Crystal record: Ba3SrCu (Pm-3m)

Ba3SrCu was modelled from Ba3SrAu (Pm-3m) by replacing Au by Cu.

Our DFT code relaxed the cell in r2SCAN, with our DFT code's soft PAW datasets, plane waves to 500 eV, Gaussian smearing of 0.1 eV. A copy was also relaxed with PBEsol (our DFT code).

Computing times, on virtual CPUs of a shared Intel Xeon server
Method | k-points | One run
r2SCAN (our DFT code) | 6×6×6 | 49 s on 1 CPU
PBEsol (our DFT code) | 6×6×6 | 38 s on 1 CPU
MS2 (GPAW) | 6×6×6 | not given
HSE06 (our DFT code) | 5×5×5 | 69 s on 4 CPUs
HISS (our DFT code) | 5×5×5 | 70 s on 4 CPUs
One run is the wall time to compute the 5-atom cell from scratch, at fixed geometry with those k-points, plus any analysis of its bands, orbitals and charges, which differs between methods.

The plasma energy is the unscreened one, from the bands' slopes on the Fermi surface, which was sampled on a fine grid of its own, and not on the k-mesh. It is not the plasmon's energy, which is shifted by transitions between bands. Among metals that have been measured, Drude fits to optical data mostly come within 10% of such values for simple and noble metals. They are up to about 40% lower for transition metals and their compounds, and lower still for strongly correlated ones. The resistivity is only the part that phonons cause in a perfect, ordered crystal, by the Boltzmann equation with harmonic phonons and no thermal expansion. In tests, half of 74 compounds measured 1.1 to 2 times r2SCAN's value, or 1.2 to 2.1 times PBEsol's, in part from their defects. A quarter measured more, carbides often several times as much, and a few about a third less than was computed.

data_Ba3SrCu
_symmetry_space_group_name_H-M 'Pm-3m'
_symmetry_Int_Tables_number 221
_cell_length_a 6.467
_cell_length_b 6.467
_cell_length_c 6.467
_cell_angle_alpha 90
_cell_angle_beta 90
_cell_angle_gamma 90
loop_
_atom_site_label
_atom_site_fract_x
_atom_site_fract_y
_atom_site_fract_z
Sr1 0 0 0
Ba1 0 0.5 0.5
Cu1 0.5 0.5 0.5

Method | Formation energy (eV/atom) | Volume per atom (Å³) | Resistivity from phonons at 300 K (mean over directions), in μΩ cm | Drude plasma energy (mean over directions), in eV
r2SCAN | 0.034 | 54.10 | 47.7 | 2.31
PBEsol | 0.045 | 49.72 | 43.9 | 2.41

It has no band gap in r2SCAN, and the states at the Fermi level are mainly Ba d and Ba s. It has none in HSE06 or HISS either.

At 0 K, r2SCAN finds no imaginary vibration in a supercell of 40 atoms. In r2SCAN it is unstable against its elements.